Relaxed structures: Ga2AlN3

Biaxial strain was applied to Ga2AlN3 in the (001) plane. Positive strain is tensile. Indices refer to the conventional cell of the ordered crystal (Cc). On the cubic axes of the simpler crystal in which Al and Ga aren't told apart, (001) is of the type {111}. The atoms and the rest of the lattice relaxed, so that the only stress is the imposed one.

Ga2AlN3 (Cc), -1% biaxial strain in the (001) plane, relaxed in PBE (VASP):
{"group": "Cc", "cell": {"a": 5.455, "b": 9.447, "c": 5.524, "beta": 109.23}, "sites": [["Al", "4a", 0.0818, 0.4178, 0.9956], ["Ga", "4a", 0.082, 0.2515, 0.4956], ["Ga", "4a", 0.0825, 0.0835, 0.9955], ["N", "4a", 0.4486, 0.4161, 0.1187], ["N", "4a", 0.4611, 0.245, 0.619], ["N", "4a", 0.4638, 0.0785, 0.1302]]}

Ga2AlN3 (Cc), -2% biaxial strain in the (001) plane, relaxed in PBE (VASP):
{"group": "Cc", "cell": {"a": 5.4, "b": 9.352, "c": 5.537, "beta": 108.98}, "sites": [["Al", "4a", 0.0766, 0.4179, 0.0052], ["Ga", "4a", 0.0758, 0.0835, 0.0057], ["Ga", "4a", 0.0766, 0.2516, 0.5057], ["N", "4a", 0.1939, 0.4215, 0.3686], ["N", "4a", 0.1968, 0.2549, 0.88], ["N", "4a", 0.2091, 0.0838, 0.3803]]}

Ga2AlN3 (Cc), -3% biaxial strain in the (001) plane, relaxed in PBE (VASP):
{"group": "Cc", "cell": {"a": 5.345, "b": 9.257, "c": 5.552, "beta": 108.72}, "sites": [["Al", "4a", 0.0769, 0.418, 0.006], ["Ga", "4a", 0.0761, 0.0835, 0.007], ["Ga", "4a", 0.0772, 0.2516, 0.507], ["N", "4a", 0.1935, 0.4214, 0.3672], ["N", "4a", 0.1965, 0.2549, 0.879], ["N", "4a", 0.2087, 0.0838, 0.3792]]}

Ga2AlN3 (Cc), -3% biaxial strain in the (001) plane, other dimensions held, relaxed in PBE (VASP):
{"group": "Cc", "cell": {"a": 5.345, "b": 9.257, "c": 5.492, "beta": 108.94}, "sites": [["Al", "4a", 0.0767, 0.4179, 0.0055], ["Ga", "4a", 0.0759, 0.0835, 0.0061], ["Ga", "4a", 0.0769, 0.2516, 0.5061], ["N", "4a", 0.1938, 0.4215, 0.3681], ["N", "4a", 0.1967, 0.2549, 0.8796], ["N", "4a", 0.2089, 0.0839, 0.38]]}
